Relaxed structures: KCdSb

In KCdSb, every K atom was replaced by Na, Rb or Cs. Each began in the structure of KCdSb, and the atoms and the lattice relaxed within its symmetry.

KCdSb (P4/nmm), relaxed in WC (GPAW):
{"group": "P4/nmm", "origin": 2, "cell": {"a": 4.761, "c": 8.23}, "sites": [["Cd", "2a", 0.25, 0.75, 0], ["K", "2c", 0.25, 0.25, 0.3411], ["Sb", "2c", 0.25, 0.25, 0.7896]]}

KCdSb (P4/nmm), relaxed in r2SCAN+D4 (VASP):
{"group": "P4/nmm", "origin": 2, "cell": {"a": 4.8, "c": 8.248}, "sites": [["Cd", "2a", 0.25, 0.75, 0], ["K", "2c", 0.25, 0.25, 0.343], ["Sb", "2c", 0.25, 0.25, 0.7879]]}

KCdSb (P4/nmm), relaxed in vdW-DF-cx (SIESTA):
{"group": "P4/nmm", "origin": 2, "cell": {"a": 4.798, "c": 8.243}, "sites": [["Cd", "2a", 0.25, 0.75, 0], ["K", "2c", 0.25, 0.25, 0.3392], ["Sb", "2c", 0.25, 0.25, 0.785]]}

NaCdSb (P4/nmm), relaxed in vdW-DF-cx (SIESTA):
{"group": "P4/nmm", "origin": 2, "cell": {"a": 4.621, "c": 7.671}, "sites": [["Cd", "2a", 0.25, 0.75, 0], ["Na", "2c", 0.25, 0.25, 0.3372], ["Sb", "2c", 0.25, 0.25, 0.7567]]}

RbCdSb (P4/nmm), relaxed in vdW-DF-cx (SIESTA):
{"group": "P4/nmm", "origin": 2, "cell": {"a": 4.875, "c": 8.505}, "sites": [["Cd", "2a", 0.25, 0.75, 0], ["Rb", "2c", 0.25, 0.25, 0.3412], ["Sb", "2c", 0.25, 0.25, 0.7969]]}

CsCdSb (P4/nmm), relaxed in WC (GPAW):
{"group": "P4/nmm", "origin": 2, "cell": {"a": 4.894, "c": 8.858}, "sites": [["Cd", "2a", 0.25, 0.75, 0], ["Cs", "2c", 0.25, 0.25, 0.3439], ["Sb", "2c", 0.25, 0.25, 0.8133]]}

CsCdSb (P4/nmm), relaxed in r2SCAN+D4 (VASP):
{"group": "P4/nmm", "origin": 2, "cell": {"a": 4.947, "c": 8.949}, "sites": [["Cd", "2a", 0.25, 0.75, 0], ["Cs", "2c", 0.25, 0.25, 0.3488], ["Sb", "2c", 0.25, 0.25, 0.8137]]}

CsCdSb (P4/nmm), relaxed in vdW-DF-cx (SIESTA):
{"group": "P4/nmm", "origin": 2, "cell": {"a": 4.935, "c": 8.81}, "sites": [["Cd", "2a", 0.25, 0.75, 0], ["Cs", "2c", 0.25, 0.25, 0.344], ["Sb", "2c", 0.25, 0.25, 0.8087]]}

RbCdSb (P4/nmm), held on the lattice of KCdSb, relaxed in PBEsol (VASP):
{"group": "P4/nmm", "origin": 2, "cell": {"a": 4.787, "c": 8.161}, "sites": [["Cd", "2a", 0.25, 0.75, 0], ["Rb", "2c", 0.25, 0.25, 0.3461], ["Sb", "2c", 0.25, 0.25, 0.7934]]}

RbCdSb (P4/nmm), held on the lattice of KCdSb, relaxed in vdW-DF-cx (SIESTA):
{"group": "P4/nmm", "origin": 2, "cell": {"a": 4.82, "c": 8.183}, "sites": [["Cd", "2a", 0.25, 0.75, 0], ["Rb", "2c", 0.25, 0.25, 0.3444], ["Sb", "2c", 0.25, 0.25, 0.7905]]}
